ScAuCuGa (F-43m)

The starting structure is a calculated one from the Open Quantum Materials Database.

The geometry is from r2SCAN (our DFT code, 500 eV cutoff) under symmetry constraints. Single-point runs followed with the hybrid HSE06 (our DFT code). Values from PBEsol (our DFT code) and the machine-learned potential PET-OMAD-S follow a separate relaxation.

Computing times, on virtual CPUs of a shared AMD EPYC server
Method | k-points | One run
r2SCAN (our DFT code) | 10×10×10 | 23 s on 1 CPU
r2SCAN (GPAW) | 10×10×10 | not given
PBEsol (our DFT code) | 10×10×10 | 20 s on 1 CPU
r2SCAN+SOC (our DFT code) | 10×10×10 | 44 s on 1 CPU
HSE06 (our DFT code) | 10×10×10 | 31 s on 6 CPUs
PET-OMAD-S | n/a | under 1 s on 1 CPU
One run is the wall time to compute the 4-atom cell from scratch, at fixed geometry with those k-points, plus any analysis of its bands, orbitals and charges, which differs between methods.

The Fermi velocity is from interpolated bands, which at times puts it 10 to 20% too low. HSE06 tends to make a metal's bands too wide and its moments too large, so a GGA is often nearer to measurement. The density of states is a broadened average over interpolated bands, and can be 20% or more from the value at the Fermi level itself.

The crystal is cubic (F-43m). Its primitive cell in JSON:
{"lattice_angstrom": [[0.0, 3.1836, 3.1836], [3.1836, 0.0, 3.1836], [3.1836, 3.1836, 0.0]], "species": ["Sc", "Cu", "Ga", "Au"], "fractional": [[0.0, 0.0, 0.0], [0.75, 0.75, 0.75], [0.5, 0.5, 0.5], [0.25, 0.25, 0.25]]}

Property | r2SCAN | HSE06 | PBEsol | PET-OMAD-S
Formation energy (eV/atom) | −0.512 | n/a | −0.517 | −0.518
Volume per atom (Å³) | 16.13 | n/a | 15.83 | 15.83
Bulk modulus (GPa) | n/a | n/a | 123 | 114
Density of states at E_F (states/eV per atom) | 0.35 | 0.27 | 0.37 | n/a
Shear modulus (GPa) | n/a | n/a | 20 | 14
Highest phonon at Γ (cm⁻¹) | n/a | n/a | 232 | 229
Mean Fermi velocity (10⁵ m/s) | 6.7 | 7.6 | 6.3 | n/a

It has no band gap in r2SCAN. It has none in HSE06 either.

At 0 K, PBEsol finds no imaginary vibration at the zone centre, though PET-OMAD-S finds it unstable, with imaginary vibration in a supercell of 32 atoms (down to 37i cm⁻¹).